Computed properties of K2ScTlI6 (R3)

K2ScTlI6 was built from K2YTlI6 (R3) by replacing Y by Sc.

How was it computed?
We optimised the atoms and lattice with plane-wave r2SCAN in our DFT code, keeping the symmetry. We then ran the hybrid HSE06 (our DFT code) on the result. For comparison we relaxed it with PBEsol (our DFT code).

Computing times, on virtual CPUs of a shared AMD EPYC server
Method | k-points | One run
r2SCAN (our DFT code) | 4×4×4 | 81 s on 1 CPU
PBEsol (our DFT code) | 4×4×4 | 52 s on 1 CPU
r2SCAN+D3(BJ)-ATM (our DFT code) | 4×4×4 | 48 s on 1 CPU
MVS (VASP) | 4×4×4 | not given
HSE06 (our DFT code) | 2×2×2 | 54 s on 1 CPU
HISS (our DFT code) | 2×2×2 | 69 s on 1 CPU
One run is the wall time to compute the 10-atom cell from scratch, at fixed geometry with those k-points, plus any analysis of its bands, orbitals and charges, which differs between methods.

Spin-orbit coupling is left out of the properties listed below, though the crystal holds I and Tl. The formation energy's elemental references include the I2 molecule.

Where are the atoms?
The crystal is trigonal (R3). Its primitive cell in POSCAR format:
K2ScTlI6
1.0
4.2615 2.4604 7.1945
-4.2615 2.4604 7.1945
0 -4.9208 7.1945
K Sc I Tl
2 1 6 1
Direct
0.0031 0.0031 0.0031
0.5155 0.5155 0.5155
0.3075 0.3075 0.3075
0.976 0.1861 0.5334
0.1861 0.5334 0.976
0.5334 0.976 0.1861
0.4206 0.0972 0.6457
0.0972 0.6457 0.4206
0.6457 0.4206 0.0972
0.8007 0.8007 0.8007

What does the calculation predict?
Property | r2SCAN | HSE06 | PBEsol
Band gap (eV) | 2.53 | 3.24 | 2.12
Formation energy (eV/atom) | −1.535 | n/a | −1.376
Volume per atom (Å³) | 45.26 | n/a | 43.01
Mean static permittivity | 9.5 | n/a | 10.3
Bulk modulus (GPa) | n/a | n/a | 13
Harmonic-mean electron mass (m_e) | 1.304 | n/a | 1.031

In r2SCAN the gap is indirect; the valence edge is mainly I p; the conduction edge is mainly Sc d.

What is known of its stability?
At 0 K, r2SCAN finds no imaginary vibration at the zone centre.